Relaxed structures: HfZr2Cu

One point defect at a time was put into HfZr2Cu: Zr-on-Cu antisite; Cu-on-Zr antisite; Zr interstitial. The perfect cell has 32 atoms. Its lattice was held, and the atoms relaxed.

A neutral Zr-on-Cu antisite in HfZr2Cu (P4/mmm), 32-atom cell, relaxed in r2SCAN:
{"group": "I4/mmm", "cell": {"a": 8.97, "c": 15.898}, "sites": [["Cu", "2a", 0, 0, 0], ["Cu", "4c", 0, 0.5, 0], ["Cu", "8h", 0.2487, 0.2487, 0], ["Hf", "4d", 0, 0.5, 0.25], ["Hf", "4e", 0, 0, 0.2534], ["Hf", "8f", 0.25, 0.25, 0.25], ["Zr", "2b", 0, 0, 0.5], ["Zr", "16n", 0, 0.2468, 0.1124], ["Zr", "16n", 0, 0.2582, 0.3871]]}

A neutral Zr-on-Cu antisite in HfZr2Cu (P4/mmm), 32-atom cell, relaxed in PBEsol:
{"group": "I4/mmm", "cell": {"a": 8.869, "c": 15.718}, "sites": [["Cu", "2a", 0, 0, 0], ["Cu", "4c", 0, 0.5, 0], ["Cu", "8h", 0.2482, 0.2482, 0], ["Hf", "4d", 0, 0.5, 0.25], ["Hf", "4e", 0, 0, 0.2535], ["Hf", "8f", 0.25, 0.25, 0.25], ["Zr", "2b", 0, 0, 0.5], ["Zr", "16n", 0, 0.2468, 0.1127], ["Zr", "16n", 0, 0.2577, 0.387]]}

A neutral Cu-on-Zr antisite in HfZr2Cu (P4/mmm), 32-atom cell, relaxed in r2SCAN:
{"group": "I4mm", "cell": {"a": 8.97, "c": 15.898}, "sites": [["Cu", "2a", 0, 0, 0.1293], ["Cu", "8d", 0, 0.2148, 0.0073], ["Cu", "8d", 0, 0.2342, 0.5002], ["Hf", "8d", 0, 0.2542, 0.2504], ["Hf", "8d", 0, 0.2545, 0.7455], ["Zr", "2a", 0, 0, 0.3884], ["Zr", "2a", 0, 0, 0.6145], ["Zr", "2a", 0, 0, 0.8808], ["Zr", "4b", 0, 0.5, 0.1049], ["Zr", "4b", 0, 0.5, 0.3913], ["Zr", "8c", 0.2466, 0.2466, 0.1073], ["Zr", "8c", 0.2476, 0.2476, 0.8879]]}

A neutral Cu-on-Zr antisite in HfZr2Cu (P4/mmm), 32-atom cell, relaxed in PBEsol:
{"group": "I4mm", "cell": {"a": 8.869, "c": 15.718}, "sites": [["Cu", "2a", 0, 0, 0.1258], ["Cu", "8d", 0, 0.2174, 0.0063], ["Cu", "8d", 0, 0.2351, 0.5006], ["Hf", "8d", 0, 0.2519, 0.2497], ["Hf", "8d", 0, 0.2549, 0.7462], ["Zr", "2a", 0, 0, 0.3872], ["Zr", "2a", 0, 0, 0.6157], ["Zr", "2a", 0, 0, 0.8802], ["Zr", "4b", 0, 0.5, 0.1051], ["Zr", "4b", 0, 0.5, 0.3915], ["Zr", "8c", 0.2464, 0.2464, 0.1086], ["Zr", "8c", 0.2477, 0.2477, 0.888]]}

A neutral Zr interstitial in HfZr2Cu (P4/mmm), 32-atom cell, relaxed in r2SCAN:
33
Lattice="6.3424 6.3424 0 6.3424 -6.3424 0 6.3424 0 -7.949" pbc="T T T"
Hf 12.822 -3.14 -7.858
Hf 15.856 3.094 -7.946
Hf 12.548 3.203 -7.858
Hf 6.366 -0.001 -7.831
Hf 12.661 -0.001 -7.831
Hf 15.856 -0.247 -7.737
Cu 9.514 3.773 -6.186
Zr 11.108 -4.688 -5.774
Zr 7.987 1.524 -5.772
Zr 11.041 1.524 -5.772
Zr 14.262 1.654 -5.774
Zr 8.061 -1.646 -5.734
Zr 10.967 -1.646 -5.734
Zr 13.86 -1.362 -5.311
Zr 11.51 4.98 -5.311
Cu 15.856 0.008 -3.989
Cu 9.514 0.151 -3.857
Cu 6.681 0.263 -3.936
Cu 12.347 0.263 -3.936
Cu 6.432 2.916 -3.904
Cu 12.595 2.916 -3.904
Cu 9.514 -3.402 -3.773
Zr 9.514 3.306 -3.557
Zr 7.83 -4.912 -2.271
Zr 7.908 -1.62 -2.348
Zr 11.119 -1.62 -2.348
Zr 4.854 1.43 -2.271
Zr 4.915 -1.585 -2.079
Zr 7.77 4.758 -2.079
Zr 7.924 1.489 -1.913
Zr 11.103 1.489 -1.913
Hf 9.514 -3.332 -0.521
Hf 3.171 -0.027 -0.03

A neutral Zr interstitial in HfZr2Cu (P4/mmm), 32-atom cell, relaxed in PBEsol:
33
Lattice="6.2714 6.2714 0 6.2714 -6.2714 0 6.2714 0 -7.8589" pbc="T T T"
Hf 12.677 -3.099 -7.773
Hf 15.678 3.096 -7.827
Hf 12.409 3.172 -7.773
Hf 6.286 -0.017 -7.741
Hf 12.528 -0.017 -7.741
Hf 15.678 -0.228 -7.65
Cu 9.407 3.775 -6.142
Zr 10.989 -4.641 -5.709
Zr 7.9 1.511 -5.748
Zr 10.914 1.511 -5.748
Zr 14.096 1.63 -5.709
Zr 7.974 -1.627 -5.64
Zr 10.84 -1.627 -5.64
Zr 13.686 -1.342 -5.238
Zr 11.4 4.929 -5.238
Cu 15.678 0.009 -3.949
Cu 6.635 0.275 -3.878
Cu 12.179 0.275 -3.878
Cu 6.361 2.877 -3.852
Cu 12.454 2.877 -3.852
Cu 9.407 0.15 -3.812
Cu 9.407 -3.375 -3.733
Zr 9.407 3.19 -3.604
Zr 7.816 -1.603 -2.317
Zr 10.999 -1.603 -2.317
Zr 7.736 -4.872 -2.242
Zr 4.807 1.4 -2.242
Zr 4.83 -1.571 -2.054
Zr 7.712 4.701 -2.054
Zr 7.843 1.487 -1.86
Zr 10.971 1.487 -1.86
Hf 9.407 -3.294 -0.536
Hf 3.136 -0.031 -0.033
